Relaxed structures: WCl6

Hydrostatic pressure was applied to WCl6. The atoms and the lattice relaxed at each pressure.

WCl6 (R-3), relaxed in HSE06+D3 (VASP):
{"group": "R-3", "cell": {"a": 6.321, "c": 17.203}, "sites": [["Cl", "18f", 0.0076, 0.2981, 0.0766], ["W", "3a", 0, 0, 0]]}

WCl6 (R-3), relaxed in rev-vdW-DF2 (VASP):
{"group": "R-3", "cell": {"a": 6.044, "c": 16.593}, "sites": [["Cl", "18f", 0.0034, 0.3127, 0.0801], ["W", "3a", 0, 0, 0]]}

WCl6 (R-3), relaxed in r2SCAN+D3(BJ) (VASP):
{"group": "R-3", "cell": {"a": 6.071, "c": 16.656}, "sites": [["Cl", "18f", 0.0049, 0.6944, 0.0795], ["W", "3a", 0, 0, 0]]}

WCl6 (R-3), relaxed in r2SCAN+rVV10 (VASP):
{"group": "R-3", "cell": {"a": 6.026, "c": 16.558}, "sites": [["Cl", "18f", 0.0041, 0.3122, 0.0798], ["W", "3a", 0, 0, 0]]}

WCl6 (R-3), relaxed in vdW-DF-C09 (SIESTA):
{"group": "R-3", "cell": {"a": 5.904, "c": 16.288}, "sites": [["Cl", "18f", 0.0015, 0.6828, 0.0813], ["W", "3a", 0, 0, 0]]}

WCl6 (R-3), at 1.5 GPa, relaxed in HSE06+D3 (VASP):
{"group": "R-3", "cell": {"a": 6.013, "c": 16.475}, "sites": [["Cl", "18f", 0.0054, 0.3113, 0.0798], ["W", "3a", 0, 0, 0]]}

WCl6 (R-3), at 1.5 GPa, relaxed in rev-vdW-DF2 (VASP):
{"group": "R-3", "cell": {"a": 5.876, "c": 16.183}, "sites": [["Cl", "18f", 0.0023, 0.3203, 0.0819], ["W", "3a", 0, 0, 0]]}

WCl6 (R-3), at 1.5 GPa, relaxed in r2SCAN+D3(BJ) (VASP):
{"group": "R-3", "cell": {"a": 5.897, "c": 16.237}, "sites": [["Cl", "18f", 0.0034, 0.6853, 0.0813], ["W", "3a", 0, 0, 0]]}

WCl6 (R-3), at 1.5 GPa, relaxed in r2SCAN+rVV10 (VASP):
{"group": "R-3", "cell": {"a": 5.872, "c": 16.179}, "sites": [["Cl", "18f", 0.003, 0.319, 0.0815], ["W", "3a", 0, 0, 0]]}

WCl6 (R-3), at 1.5 GPa, relaxed in vdW-DF-C09 (SIESTA):
{"group": "R-3", "cell": {"a": 5.779, "c": 15.981}, "sites": [["Cl", "18f", 0.0008, 0.6764, 0.0827], ["W", "3a", 0, 0, 0]]}

WCl6 (R-3), at 3 GPa, relaxed in HSE06+D3 (VASP):
{"group": "R-3", "cell": {"a": 5.863, "c": 16.124}, "sites": [["Cl", "18f", 0.0041, 0.6863, 0.0813], ["W", "3a", 0, 0, 0]]}

WCl6 (R-3), at 3 GPa, relaxed in rev-vdW-DF2 (VASP):
{"group": "R-3", "cell": {"a": 5.772, "c": 15.933}, "sites": [["Cl", "18f", 0.0016, 0.6766, 0.083], ["W", "3a", 0, 0, 0]]}

WCl6 (R-3), at 3 GPa, relaxed in r2SCAN+D3(BJ) (VASP):
{"group": "R-3", "cell": {"a": 5.792, "c": 15.983}, "sites": [["Cl", "18f", 0.0026, 0.3227, 0.0824], ["W", "3a", 0, 0, 0]]}

WCl6 (R-3), at 3 GPa, relaxed in r2SCAN+rVV10 (VASP):
{"group": "R-3", "cell": {"a": 5.774, "c": 15.937}, "sites": [["Cl", "18f", 0.0021, 0.6788, 0.0826], ["W", "3a", 0, 0, 0]]}

WCl6 (R-3), at 3 GPa, relaxed in vdW-DF-C09 (SIESTA):
{"group": "R-3", "cell": {"a": 5.695, "c": 15.782}, "sites": [["Cl", "18f", 0.0004, 0.672, 0.0836], ["W", "3a", 0, 0, 0]]}

WCl6 (R-3), at 4.5 GPa, relaxed in HSE06+D3 (VASP):
{"group": "R-3", "cell": {"a": 5.761, "c": 15.886}, "sites": [["Cl", "18f", 0.0031, 0.3222, 0.0824], ["W", "3a", 0, 0, 0]]}

WCl6 (R-3), at 4.5 GPa, relaxed in rev-vdW-DF2 (VASP):
{"group": "R-3", "cell": {"a": 5.695, "c": 15.749}, "sites": [["Cl", "18f", 0.001, 0.3284, 0.0837], ["W", "3a", 0, 0, 0]]}

WCl6 (R-3), at 4.5 GPa, relaxed in r2SCAN+D3(BJ) (VASP):
{"group": "R-3", "cell": {"a": 5.714, "c": 15.797}, "sites": [["Cl", "18f", 0.0019, 0.6758, 0.0832], ["W", "3a", 0, 0, 0]]}

WCl6 (R-3), at 4.5 GPa, relaxed in r2SCAN+rVV10 (VASP):
{"group": "R-3", "cell": {"a": 5.7, "c": 15.76}, "sites": [["Cl", "18f", 0.0015, 0.3266, 0.0833], ["W", "3a", 0, 0, 0]]}

WCl6 (R-3), at 4.5 GPa, relaxed in vdW-DF-C09 (SIESTA):
{"group": "R-3", "cell": {"a": 5.63, "c": 15.624}, "sites": [["Cl", "18f", 0, 0.6687, 0.0842], ["W", "3a", 0, 0, 0]]}

WCl6 (R-3), at 6 GPa, relaxed in HSE06+D3 (VASP):
{"group": "R-3", "cell": {"a": 5.685, "c": 15.705}, "sites": [["Cl", "18f", 0.0025, 0.6769, 0.0831], ["W", "3a", 0, 0, 0]]}

WCl6 (R-3), at 6 GPa, relaxed in rev-vdW-DF2 (VASP):
{"group": "R-3", "cell": {"a": 5.633, "c": 15.601}, "sites": [["Cl", "18f", 0.0006, 0.6694, 0.0843], ["W", "3a", 0, 0, 0]]}

WCl6 (R-3), at 6 GPa, relaxed in r2SCAN+D3(BJ) (VASP):
{"group": "R-3", "cell": {"a": 5.652, "c": 15.647}, "sites": [["Cl", "18f", 0.0014, 0.6726, 0.0838], ["W", "3a", 0, 0, 0]]}

WCl6 (R-3), at 6 GPa, relaxed in r2SCAN+rVV10 (VASP):
{"group": "R-3", "cell": {"a": 5.64, "c": 15.615}, "sites": [["Cl", "18f", 0.0012, 0.6719, 0.0839], ["W", "3a", 0, 0, 0]]}

WCl6 (R-3), at 6 GPa, relaxed in vdW-DF-C09 (SIESTA):
{"group": "R-3", "cell": {"a": 5.579, "c": 15.495}, "sites": [["Cl", "18f", 0.0003, 0.6663, 0.9153], ["W", "3a", 0, 0, 0]]}
